Computed properties of BaSrIn4P4 (P2/m)

This crystal was derived from SrIn2P2 (R-3m) by replacing 50% of the Sr by Ba in an ordered pattern.

Structure relaxed by r2SCAN in the program VASP. Also run on that structure: G0W0@HSE06 (VASP). Relaxed separately: PBEsol (VASP).

Computing times, on virtual CPUs of a shared Intel Xeon server
Method | k-points | One run
r2SCAN (VASP) | 7×4×3 | 3.2 min on 4 CPUs
PBEsol (VASP) | 7×4×3 | 3.4 min on 2 CPUs
r2SCAN+D3(BJ) (VASP) | 7×4×3 | 7.7 min on 2 CPUs
HSE06 (VASP) | 4×2×2 | 3.7 min on 16 CPUs
r2SCAN0 (VASP) | 4×2×2 | 4 min on 16 CPUs
G0W0@HSE06 (VASP) | 3×2×2 | 33 min on 16 CPUs
evGW0@r2SCAN (VASP) | 3×2×2 | 26 min on 16 CPUs
One run is the wall time to compute the 10-atom cell from scratch, at fixed geometry with those k-points, plus any analysis of its bands, orbitals and charges, which differs between methods.

The G0W0@HSE06 gap is rough, as its basis and k-mesh aren't fully converged. The formation energy's elemental references include orthorhombic P.

The crystal is monoclinic (P2/m). Its primitive cell in fractional coordinates:
a, b, c = 4.166, 7.215, 9.401 Å; α, β, γ = 104.83°, 90°, 90°
P 0 0.264 0.7777
P 0.5 0.7533 0.7739
P 0.5 0.2467 0.2261
P 0 0.736 0.2223
Ba 0 0 0
Sr 0.5 0.5 0
In 0.5 0.948 0.3451
In 0 0.4495 0.348
In 0 0.5505 0.652
In 0.5 0.052 0.6549

At 0 K, PBEsol finds no imaginary vibration at the zone centre. Its r2SCAN energy of mixing from SrIn2P2 and BaIn2P2 in the R-3m structure is +5 meV/atom.

Property | Method and value
Band gap (eV) | r2SCAN gives 0.45, G0W0@HSE06 gives 0.82, PBEsol gives 0.06
Formation energy (eV/atom) | r2SCAN gives −0.764, PBEsol gives −0.601
Volume per atom (Å³) | r2SCAN gives 27.32, PBEsol gives 26.55
Bulk modulus (GPa) | r2SCAN gives 55, PBEsol gives 55

In r2SCAN the valence edge is mainly P p and In p; the conduction edge is mainly In s and P s. The self-consistent evGW0@r2SCAN in the program VASP gives a band gap of 0.73 eV. r2SCAN0 typically makes a semiconductor's gap 0.7 eV too wide. The hybrid r2SCAN0 in the program VASP disagrees on the band gap, giving 1.51 eV. r2SCAN-L in the program VASP has no result, as it failed a test of convergence.